Al5N2AsSb2 (Cm)

Al5N2AsSb2 was modelled from In5N2AsSb2 (Cm; itself made from InSb by substitution) by replacing In by Al.

The geometry is from r2SCAN (our DFT code, 500 eV cutoff) under symmetry constraints. Values from PBEsol (our DFT code) and the machine-learned potential PET-MAD-S 1.6 follow a separate relaxation.

Computing times, on virtual CPUs of a shared AMD EPYC server
Method | k-points | One run
r2SCAN (our DFT code) | 9×9×9 | 2.9 min on 2 CPUs
PBEsol (our DFT code) | 9×9×9 | 3.2 min on 1 CPU
SCAN+rVV10 (VASP) | 9×9×9 | not given
HSE06 (our DFT code) | 9×9×9 | 95 s on 16 CPUs
PET-MAD-S 1.6 | n/a | under 1 s on 1 CPU
One run is the wall time to compute the 10-atom cell from scratch, at fixed geometry with those k-points, plus any analysis of its bands, orbitals and charges, which differs between methods.

The density of states is a broadened average over interpolated bands, and can be 20% or more from the value at the Fermi level itself.

The crystal is monoclinic (Cm). Its primitive cell in POSCAR format:
Al5N2AsSb2
1.0
0 -3.7052 0
-6.3219 1.8526 0.0814
-1.6193 1.8526 -7.9342
N As Al Sb
2 1 5 2
Direct
0.9863 0.2644 0.7081
0.4169 0.4403 0.3935
0.2028 0.852 0.5535
0.9885 0.0622 0.9148
0.5701 0.7405 0.3996
0.1577 0.5367 0.7786
0.848 0.4096 0.2863
0.4187 0.2375 0.5999
0.605 0.0681 0.142
0.8062 0.6387 0.9736

Property | Method and value
Formation energy (eV/atom) | r2SCAN gives −0.509, PBEsol gives −0.417, PET-MAD-S 1.6 gives −0.512
Volume per atom (Å³) | r2SCAN gives 18.63, PBEsol gives 18.40, PET-MAD-S 1.6 gives 18.46
Bulk modulus (GPa) | PBEsol gives 83, PET-MAD-S 1.6 gives 89
Density of states at E_F (states/eV per atom) | r2SCAN gives 0.10, PBEsol gives 0.15
Shear modulus (GPa) | PBEsol gives 40, PET-MAD-S 1.6 gives 47
Debye temperature from elasticity (K) | PBEsol gives 380, PET-MAD-S 1.6 gives 412

It has no band gap in r2SCAN. It has none in HSE06 either.

At 0 K, r2SCAN finds no imaginary vibration at the zone centre.